Relaxed structures: HfZr2NbTe8

In HfZr2NbTe8, every Nb atom was replaced by V, Mo, Ta or Re. Each began in the structure of HfZr2NbTe8, and the atoms and the lattice relaxed within its symmetry.

HfZr2NbTe8 (C2/m), relaxed in rev-vdW-DF2 (VASP):
{"group": "C2/m", "cell": {"a": 27.581, "b": 3.849, "c": 6.689, "beta": 103.95}, "sites": [["Hf", "2d", 0, 0.5, 0.5], ["Nb", "2a", 0, 0, 0], ["Te", "4i", 0.0665, 0.5, 0.2283], ["Te", "4i", 0.0671, 0, 0.7382], ["Te", "4i", 0.1808, 0, 0.5129], ["Te", "4i", 0.1813, 0.5, 0.0152], ["Zr", "4i", 0.2497, 0.5, 0.7495]]}

HfZr2VTe8 (C2/m), spin-polarized, relaxed in rev-vdW-DF2 (VASP):
{"group": "C2/m", "cell": {"a": 27.216, "b": 3.868, "c": 6.72, "beta": 104.28}, "sites": [["Hf", "2d", 0, 0.5, 0.5], ["Te", "4i", 0.0632, 0.5, 0.217], ["Te", "4i", 0.0661, 0, 0.7424], ["Te", "4i", 0.1798, 0, 0.5111], ["Te", "4i", 0.1809, 0.5, 0.0152], ["V", "2a", 0, 0, 0], ["Zr", "4i", 0.2495, 0.5, 0.7489]]}

HfZr2MoTe8 (C2/m), unstable to distortion according to a learned potential, relaxed in rev-vdW-DF2 (VASP):
{"group": "C2/m", "cell": {"a": 27.495, "b": 3.815, "c": 6.639, "beta": 103.93}, "sites": [["Hf", "2d", 0, 0.5, 0.5], ["Mo", "2a", 0, 0, 0], ["Te", "4i", 0.0652, 0.5, 0.2222], ["Te", "4i", 0.0671, 0, 0.7409], ["Te", "4i", 0.1797, 0, 0.5106], ["Te", "4i", 0.1808, 0.5, 0.0151], ["Zr", "4i", 0.2494, 0.5, 0.7491]]}

HfZr2TaTe8 (C2/m), relaxed in rev-vdW-DF2 (VASP):
{"group": "C2/m", "cell": {"a": 27.642, "b": 3.853, "c": 6.692, "beta": 103.94}, "sites": [["Hf", "2d", 0, 0.5, 0.5], ["Ta", "2a", 0, 0, 0], ["Te", "4i", 0.066, 0.5, 0.2267], ["Te", "4i", 0.0668, 0, 0.739], ["Te", "4i", 0.181, 0, 0.5132], ["Te", "4i", 0.1815, 0.5, 0.0154], ["Zr", "4i", 0.2498, 0.5, 0.7496]]}
